Computed properties of NbNi2In (Fm-3m)

The starting structure is a calculated one from the Alexandria database (agm002167289).

We optimised the atoms and lattice with plane-wave r2SCAN in our DFT code, keeping the symmetry. For comparison we relaxed it with the hybrid HSE06 (our DFT code).

Computing times, on virtual CPUs of a shared AMD EPYC server
Method | k-points | One run
r2SCAN (our DFT code) | 10×10×10 | 19 s on 1 CPU
r2SCAN+rVV10 (our DFT code) | 10×10×10 | 10 s on 1 CPU
HSE06 (our DFT code) | 8×8×8 | 48 s on 2 CPUs
MN12-SX (VASP) | 8×8×8 | not given
One run is the wall time to compute the 4-atom cell from scratch, at fixed geometry with those k-points, plus any analysis of its bands, orbitals and charges, which differs between methods. MN12-SX (VASP) takes its exact exchange from every second k-point along each axis.

The properties listed below are for a state with no moment on Ni. The plasma energy is the unscreened one, from the bands' slopes on the Fermi surface, which was sampled on a fine grid of its own, and not on the k-mesh. It is not the plasmon's energy, which is shifted by transitions between bands. Among metals that have been measured, Drude fits to optical data mostly come within 10% of such values for simple and noble metals. They are up to about 40% lower for transition metals and their compounds, and lower still for strongly correlated ones. The product ρλ of resistivity and mean free path follows from the Fermi surface alone, which was sampled on a fine grid of its own, and not on the k-mesh. It assumes one mean free path λ for all electrons, and gives neither ρ nor λ by itself. The smaller it is, the less resistivity a thin film's or wire's surfaces add. As a guide to real films it is rough: among metals that have been measured, fits to resistivity against thickness match it for some, and are larger for most, at times tenfold. HSE06 tends to make a metal's bands too wide and its moments too large, so a GGA is often nearer to measurement.

{"space_group": "Fm-3m (No. 225)", "abc_angstrom": [6.139, 6.139, 6.139], "angles": [90, 90, 90], "sites": [["Ni", "8c", 0.25, 0.25, 0.25], ["Nb", "4a", 0, 0, 0], ["In", "4b", 0, 0, 0.5]]}

Formation energy (eV/atom): r2SCAN gives −0.203, HSE06 gives −0.228
Volume per atom (Å³): r2SCAN gives 14.46, HSE06 gives 14.38
Drude plasma energy (mean over directions), in eV: r2SCAN gives 3.80
Resistivity times mean free path, ρλ (mean over directions), in 10⁻¹⁶ Ω m²: r2SCAN gives 13.5

It has no band gap in r2SCAN, and the states at the Fermi level are mainly Ni d and Nb d. It has none in HSE06 or MN12-SX either.

At 0 K, r2SCAN finds no imaginary vibration at the zone centre, though PBEsol in our DFT code finds an imaginary vibration in a supercell of 256 atoms, which may only come from too few k-points.